Relaxed structures: Mg5HgSSe5

In Mg5HgSSe5, every Hg atom was replaced by Zn or Pb. Each began in the structure of Mg5HgSSe5, and the atoms and the lattice relaxed within its symmetry.

Mg5ZnSSe5 (R3), relaxed in r2SCAN (VASP):
{"group": "R3", "cell": {"a": 7.186, "c": 20.117}, "sites": [["Mg", "3a", 0, 0, 0.1659], ["Mg", "3a", 0, 0, 0.5016], ["Mg", "9b", 0.013, 0.6668, 0.3315], ["S", "3a", 0, 0, 0.6238], ["Se", "3a", 0, 0, 0.2931], ["Se", "3a", 0, 0, 0.9581], ["Se", "9b", 0.0119, 0.6677, 0.4597], ["Zn", "3a", 0, 0, 0.8356]]}

Mg5PbSSe5 (R3), relaxed in r2SCAN (VASP):
{"group": "R3", "cell": {"a": 7.494, "c": 20.16}, "sites": [["Mg", "3a", 0, 0, 0.4891], ["Mg", "3a", 0, 0, 0.835], ["Mg", "9b", 0.0048, 0.6706, 0.3355], ["Pb", "3a", 0, 0, 0.1798], ["S", "3a", 0, 0, 0.3646], ["Se", "3a", 0, 0, 0.037], ["Se", "3a", 0, 0, 0.7085], ["Se", "9b", 0.0071, 0.6205, 0.2093]]}

Mg5PbSSe5 (R3), held on the lattice of Mg5HgSSe5, relaxed in HSE06 (VASP):
{"group": "R3", "cell": {"a": 7.283, "c": 20.464}, "sites": [["Mg", "3a", 0, 0, 0.1647], ["Mg", "3a", 0, 0, 0.5131], ["Mg", "9b", 0.0011, 0.6613, 0.999], ["Pb", "3a", 0, 0, 0.8243], ["S", "3a", 0, 0, 0.6341], ["Se", "3a", 0, 0, 0.2886], ["Se", "3a", 0, 0, 0.9643], ["Se", "9b", 0.0549, 0.7117, 0.1219]]}

Mg5PbSSe5 (R3), held on the lattice of Mg5HgSSe5, relaxed in PBEsol (VASP):
{"group": "R3", "cell": {"a": 7.27, "c": 20.39}, "sites": [["Mg", "3a", 0, 0, 0.4855], ["Mg", "3a", 0, 0, 0.8356], ["Mg", "9b", 0.0063, 0.6719, 0.3346], ["Pb", "3a", 0, 0, 0.1766], ["S", "3a", 0, 0, 0.3647], ["Se", "3a", 0, 0, 0.0364], ["Se", "3a", 0, 0, 0.7114], ["Se", "9b", 0.0112, 0.6225, 0.2114]]}

Mg5PbSSe5 (R3), held on the lattice of Mg5HgSSe5, relaxed in r2SCAN (VASP):
{"group": "R3", "cell": {"a": 7.275, "c": 20.474}, "sites": [["Mg", "3a", 0, 0, 0.4867], ["Mg", "3a", 0, 0, 0.8347], ["Mg", "9b", 0.0059, 0.6715, 0.3343], ["Pb", "3a", 0, 0, 0.1765], ["S", "3a", 0, 0, 0.3657], ["Se", "3a", 0, 0, 0.0363], ["Se", "3a", 0, 0, 0.7111], ["Se", "9b", 0.0096, 0.6199, 0.2115]]}
